Relaxed structures: NaAlSnPbO6

In NaAlSnPbO6, every Na atom was replaced by Li or K. Each began in the structure of NaAlSnPbO6, and the atoms and the lattice relaxed within its symmetry.

NaAlSnPbO6 (R3), relaxed in LDA (VASP):
{"group": "R3", "cell": {"a": 5.258, "c": 14.385}, "sites": [["Al", "3a", 0, 0, 0.5187], ["Na", "3a", 0, 0, 0.9983], ["O", "9b", 0.0357, 0.3357, 0.1199], ["O", "9b", 0.0656, 0.6914, 0.2711], ["Pb", "3a", 0, 0, 0.7216], ["Sn", "3a", 0, 0, 0.2113]]}

NaAlSnPbO6 (R3), relaxed in mBEEF (VASP):
{"group": "R3", "cell": {"a": 5.294, "c": 14.578}, "sites": [["Al", "3a", 0, 0, 0.4797], ["Na", "3a", 0, 0, 0.0047], ["O", "9b", 0.0034, 0.3662, 0.2121], ["O", "9b", 0.0294, 0.735, 0.3957], ["Pb", "3a", 0, 0, 0.279], ["Sn", "3a", 0, 0, 0.7904]]}

LiAlSnPbO6 (R3), relaxed in PBEsol (ABINIT):
{"group": "R3", "cell": {"a": 5.202, "c": 14.293}, "sites": [["Al", "3a", 0, 0, 0.5196], ["Li", "3a", 0, 0, 0.9895], ["O", "9b", 0.0025, 0.71, 0.6061], ["O", "9b", 0.0433, 0.3346, 0.1193], ["Pb", "3a", 0, 0, 0.7239], ["Sn", "3a", 0, 0, 0.2137]]}

LiAlSnPbO6 (R3), relaxed in LDA (VASP):
{"group": "R3", "cell": {"a": 5.153, "c": 14.112}, "sites": [["Al", "3a", 0, 0, 0.4812], ["Li", "3a", 0, 0, 0.0087], ["O", "9b", 0.0001, 0.3765, 0.2147], ["O", "9b", 0.0437, 0.6712, 0.0603], ["Pb", "3a", 0, 0, 0.2762], ["Sn", "3a", 0, 0, 0.7858]]}

LiAlSnPbO6 (R3), relaxed in mBEEF (VASP):
{"group": "R3", "cell": {"a": 5.193, "c": 14.502}, "sites": [["Al", "3a", 0, 0, 0.5223], ["Li", "3a", 0, 0, 0.9714], ["O", "9b", 0.0354, 0.3389, 0.1242], ["O", "9b", 0.044, 0.6714, 0.2744], ["Pb", "3a", 0, 0, 0.7226], ["Sn", "3a", 0, 0, 0.2109]]}

KAlSnPbO6 (R3), relaxed in PBEsol (ABINIT):
{"group": "R3", "cell": {"a": 5.44, "c": 14.947}, "sites": [["Al", "3a", 0, 0, 0.5227], ["K", "3a", 0, 0, 0.982], ["O", "9b", 0.0243, 0.3414, 0.125], ["O", "9b", 0.1131, 0.746, 0.2718], ["Pb", "3a", 0, 0, 0.7216], ["Sn", "3a", 0, 0, 0.2063]]}

KAlSnPbO6 (R3), relaxed in r2SCAN (VASP):
{"group": "R3", "cell": {"a": 5.43, "c": 14.939}, "sites": [["Al", "3a", 0, 0, 0.477], ["K", "3a", 0, 0, 0.0196], ["O", "9b", 0.0077, 0.3551, 0.2079], ["O", "9b", 0.0322, 0.5817, 0.0612], ["Pb", "3a", 0, 0, 0.279], ["Sn", "3a", 0, 0, 0.7941]]}

KAlSnPbO6 (R3), relaxed in LDA (VASP):
{"group": "R3", "cell": {"a": 5.39, "c": 14.765}, "sites": [["Al", "3a", 0, 0, 0.522], ["K", "3a", 0, 0, 0.9821], ["O", "9b", 0.0234, 0.3407, 0.1248], ["O", "9b", 0.1136, 0.7468, 0.2723], ["Pb", "3a", 0, 0, 0.7212], ["Sn", "3a", 0, 0, 0.2064]]}

KAlSnPbO6 (R3), relaxed in mBEEF (VASP):
{"group": "R3", "cell": {"a": 5.442, "c": 15.006}, "sites": [["Al", "3a", 0, 0, 0.4759], ["K", "3a", 0, 0, 0.0202], ["O", "9b", 0.0074, 0.3535, 0.2075], ["O", "9b", 0.0323, 0.5799, 0.0616], ["Pb", "3a", 0, 0, 0.279], ["Sn", "3a", 0, 0, 0.7947]]}
